Relaxed structures: CaAg8Zn4

One point defect at a time was put into CaAg8Zn4: Zn vacancy; Ca interstitial. The perfect cell has 26 atoms. Its lattice was held, and the atoms relaxed.

CaAg8Zn4 (C2/m), relaxed in r2SCAN:
{"group": "C2/m", "cell": {"a": 10.674, "b": 9.319, "c": 5.203, "beta": 119.18}, "sites": [["Ag", "4g", 0, 0.3484, 0], ["Ag", "4h", 0, 0.2173, 0.5], ["Ag", "4i", 0.1513, 0.5, 0.651], ["Ag", "4i", 0.218, 0, 0.7183], ["Ca", "2a", 0, 0, 0], ["Zn", "4e", 0.25, 0.25, 0], ["Zn", "4f", 0.25, 0.25, 0.5]]}

CaAg8Zn4 (C2/m), relaxed in PBEsol:
{"group": "C2/m", "cell": {"a": 10.57, "b": 9.224, "c": 5.163, "beta": 119.24}, "sites": [["Ag", "4g", 0, 0.3489, 0], ["Ag", "4h", 0, 0.2173, 0.5], ["Ag", "4i", 0.1508, 0.5, 0.6511], ["Ag", "4i", 0.218, 0, 0.7178], ["Ca", "2a", 0, 0, 0], ["Zn", "4e", 0.25, 0.25, 0], ["Zn", "4f", 0.25, 0.25, 0.5]]}

CaAg8Zn4 (C2/m), relaxed in r2SCAN+D3(BJ):
{"group": "C2/m", "cell": {"a": 10.589, "b": 9.249, "c": 5.157, "beta": 119.15}, "sites": [["Ag", "4g", 0, 0.3486, 0], ["Ag", "4h", 0, 0.2166, 0.5], ["Ag", "4i", 0.1511, 0.5, 0.6513], ["Ag", "4i", 0.2175, 0, 0.7173], ["Ca", "2a", 0, 0, 0], ["Zn", "4e", 0.25, 0.25, 0], ["Zn", "4f", 0.25, 0.25, 0.5]]}

A neutral Zn vacancy in CaAg8Zn4 (C2/m), 26-atom cell, relaxed in r2SCAN:
25
Lattice="4.6596 -4.6596 2.6017 4.6596 4.6596 -2.6017 -4.6596 4.6596 7.8051" pbc="T T T"
Ca 4.655 4.65 -2.59
Zn 2.301 2.302 -1.177
Ag 3.254 0.018 0.009
Ag 6.074 -0.005 0.018
Ag 4.628 2.617 0.027
Ag 2.63 4.614 0.03
Zn 2.329 -2.32 1.306
Zn 2.331 6.98 1.295
Ag 4.66 -1.401 2.606
Ag 2.03 0.046 2.572
Ag 4.66 1.401 2.597
Ag 0.032 2.043 2.575
Ag 1.405 4.642 2.593
Zn 2.359 2.357 3.779
Zn 2.33 -2.33 3.903
Ca 0.005 0.009 5.191
Ag 3.245 0.005 5.185
Ag 4.646 2.639 5.197
Ag 0.013 3.24 5.192
Ag 2.614 4.654 5.2
Ag -0.013 6.079 5.215
Zn -2.33 2.33 6.504
Zn 2.33 2.33 6.504
Ag 2.045 0.005 7.809
Ag 0.014 2.021 7.812

A neutral Zn vacancy in CaAg8Zn4 (C2/m), 26-atom cell, relaxed in PBEsol:
25
Lattice="4.6118 -4.6118 2.5817 4.6118 4.6118 -2.5817 -4.6118 4.6118 7.745" pbc="T T T"
Ca 4.608 4.603 -2.569
Zn 2.268 2.269 -1.151
Ag 3.229 0.011 0.01
Ag 6.011 -0.009 0.02
Ag 4.58 2.588 0.03
Ag 2.602 4.569 0.031
Zn 2.301 -2.3 1.296
Zn 2.311 6.911 1.285
Ag 4.607 -1.382 2.586
Ag 2.01 0.043 2.55
Ag 4.617 1.382 2.577
Ag 0.032 2.024 2.552
Ag 1.383 4.601 2.572
Zn 2.344 2.343 3.733
Zn 2.306 -2.306 3.872
Ag 3.213 0.009 5.143
Ag 0.016 3.211 5.149
Ca 0.004 0.009 5.151
Ag 4.6 2.611 5.157
Ag 2.587 4.606 5.159
Ag -0.016 6.013 5.177
Zn -2.306 2.306 6.454
Zn 2.306 2.306 6.454
Ag 2.024 0.006 7.749
Ag 0.012 2.001 7.751

A neutral Zn vacancy in CaAg8Zn4 (C2/m), 26-atom cell, relaxed in r2SCAN+D3(BJ):
25
Lattice="4.6243 -4.6243 2.5787 4.6243 4.6243 -2.5787 -4.6243 4.6243 7.736" pbc="T T T"
Ca 4.619 4.614 -2.568
Zn 2.278 2.281 -1.159
Ag 3.231 0.02 0.011
Ag 6.028 -0.008 0.02
Ag 4.59 2.603 0.032
Ag 2.615 4.578 0.034
Zn 2.309 -2.304 1.296
Zn 2.315 6.929 1.283
Ag 2.01 0.046 2.545
Ag 0.035 2.021 2.547
Ag 4.627 -1.391 2.586
Ag 4.621 1.391 2.572
Ag 1.394 4.604 2.568
Zn 2.346 2.343 3.738
Zn 2.312 -2.312 3.868
Ca 0.006 0.01 5.147
Ag 3.22 0.008 5.138
Ag 0.015 3.216 5.143
Ag 4.612 2.622 5.151
Ag 2.6 4.619 5.153
Ag -0.015 6.032 5.172
Zn -2.312 2.312 6.447
Zn 2.312 2.312 6.447
Ag 2.025 0.006 7.74
Ag 0.012 2.003 7.742

A neutral Ca interstitial in CaAg8Zn4 (C2/m), 26-atom cell, relaxed in r2SCAN:
27
Lattice="4.6596 -4.6596 2.6017 4.6596 4.6596 -2.6017 -4.6596 4.6596 7.8051" pbc="T T T"
Zn 6.721 2.272 -1.023
Ag 4.24 2.554 -0.343
Ag 5.731 0.044 0
Ag 2.783 0.104 -0.029
Ca 8.905 0.358 0.319
Zn 1.904 2.317 1.241
Zn 6.374 -2.186 1.412
Zn 6.563 2.349 1.374
Ag 4.242 1.322 2.294
Ca 4.245 4.308 2.297
Ag 1.615 0.003 2.608
Ag 6.932 0.003 2.608
Ag 1.071 4.622 2.616
Ag 4.242 -1.316 2.923
Ag -0.42 2.112 2.958
Zn 2.062 2.394 3.638
Zn 6.374 2.192 3.805
Ag 1.305 6.996 4.417
Ag 4.14 2.302 5.001
Ag 2.783 -0.097 5.246
Ag -0.159 4.663 5.21
Ag 2.709 4.663 5.21
Zn -1.25 2.382 5.563
Ag 1.305 2.329 6.003
Zn 3.41 2.284 7.459
Ca 1.318 0.003 7.812
Ag -0.52 2.364 8.021

A neutral Ca interstitial in CaAg8Zn4 (C2/m), 26-atom cell, relaxed in PBEsol:
27
Lattice="4.6118 -4.6118 2.5817 4.6118 4.6118 -2.5817 -4.6118 4.6118 7.745" pbc="T T T"
Zn 6.677 2.244 -1.005
Ag 4.206 2.509 -0.375
Ag 5.691 0.028 -0.009
Ag 2.759 0.099 -0.035
Ca 8.832 0.363 0.315
Zn 1.896 2.297 1.234
Zn 6.299 -2.168 1.417
Zn 6.508 2.321 1.361
Ag 4.208 1.3 2.255
Ca 4.22 4.255 2.28
Ag 1.596 0.003 2.588
Ag 6.892 0.003 2.588
Ag 1.079 4.59 2.604
Ag 4.208 -1.294 2.922
Ag -0.406 2.109 2.97
Zn 2.065 2.374 3.6
Zn 6.299 2.175 3.76
Ag 1.258 6.933 4.418
Ag 4.107 2.273 4.961
Ag 2.759 -0.093 5.211
Ag -0.193 4.615 5.17
Ag 2.669 4.615 5.17
Zn -1.282 2.326 5.542
Ag 1.258 2.297 5.922
Zn 3.33 2.292 7.38
Ca 1.289 0.003 7.752
Ag -0.505 2.345 7.961

A neutral Ca interstitial in CaAg8Zn4 (C2/m), 26-atom cell, relaxed in r2SCAN+D3(BJ):
27
Lattice="4.6243 -4.6243 2.5787 4.6243 4.6243 -2.5787 -4.6243 4.6243 7.736" pbc="T T T"
Zn 6.733 2.243 -0.982
Ag 4.24 2.507 -0.411
Ag 2.77 0.089 -0.044
Ca 8.865 0.371 0.331
Zn 1.922 2.299 1.225
Zn 6.327 -2.187 1.426
Zn 6.546 2.332 1.367
Ag 4.24 1.298 2.229
Ca 4.241 4.259 2.261
Ag 1.617 0.003 2.585
Ag 6.922 0.003 2.585
Ag 1.111 4.619 2.621
Ag 4.24 -1.292 2.942
Ag -0.384 2.123 3.003
Zn 2.109 2.388 3.574
Zn 6.327 2.193 3.744
Ag 1.196 6.974 4.479
Ag 4.134 2.28 4.947
Ag 2.77 -0.083 5.215
Ag -0.253 4.627 5.164
Ag 2.664 4.627 5.164
Zn -1.359 2.301 5.581
Ag 1.196 2.281 5.849
Zn 3.265 2.329 7.326
Ca 1.27 0.003 7.743
Ag 1.111 4.635 7.707
Ag -0.49 2.351 7.959
